Computed properties of TaTiAu8 (Cmmm)

This crystal was built from TaAu4 (I4/mmm) by replacing 50% of the Ta by Nb in an ordered pattern, then replacing Nb by Ti.

Method
Structure relaxed by r2SCAN in a DFT program. Relaxed separately: the hybrid HSE06, PBEsol and the machine-learned potential PET-OMAD-S.

Computing times, on virtual CPUs of a shared AMD EPYC server
Method | k-points | One run
r2SCAN | 8×8×8 | 1.7 min on 2 CPUs
PBEsol | 8×8×8 | 1.7 min on 1 CPU
HSE06 | 8×8×8 | 60 s on 16 CPUs
HISS | 8×8×8 | 86 s on 16 CPUs
PET-OMAD-S | n/a | under 1 s on 1 CPU
One run is the wall time to compute the 10-atom cell from scratch, at fixed geometry with those k-points, plus any analysis of its bands, orbitals and charges, which differs between methods.

HSE06 tends to make a metal's bands too wide and its moments too large, so a GGA is often nearer to measurement. The density of states is a broadened average over interpolated bands, and can be 20% or more from the value at the Fermi level itself.

Structure
data_TaTiAu8
_symmetry_space_group_name_H-M 'Cmmm'
_symmetry_Int_Tables_number 65
_cell_length_a 4.166
_cell_length_b 20.041
_cell_length_c 4.161
_cell_angle_alpha 90
_cell_angle_beta 90
_cell_angle_gamma 90
loop_
_atom_site_label
_atom_site_fract_x
_atom_site_fract_y
_atom_site_fract_z
Ti1 0 0 0
Ta1 0 0.5 0.5
Au1 0 0.1994 0
Au2 0 0.3011 0.5
Au3 0 0.405 0
Au4 0 0.0951 0.5

Properties
Property | Method and value
Formation energy (eV/atom) | r2SCAN gives −0.133, HSE06 gives −0.101, PBEsol gives −0.145, PET-OMAD-S gives −0.155
Volume per atom (Å³) | r2SCAN gives 17.37, HSE06 gives 17.37, PBEsol gives 16.88, PET-OMAD-S gives 16.84
Bulk modulus (GPa) | PBEsol gives 176, PET-OMAD-S gives 163
Density of states at E_F (states/eV per atom) | r2SCAN gives 0.49, HSE06 gives 0.40, PBEsol gives 0.53
Shear modulus (GPa) | PBEsol gives 42, PET-OMAD-S gives 31
Debye temperature from elasticity (K) | PBEsol gives 201, PET-OMAD-S gives 173
Highest phonon at Γ (cm⁻¹) | r2SCAN gives 240, PBEsol gives 249, PET-OMAD-S gives 235

It has no band gap in r2SCAN. It has none in HSE06 or HISS either.

Stability
At 0 K, r2SCAN finds no imaginary vibration at the zone centre.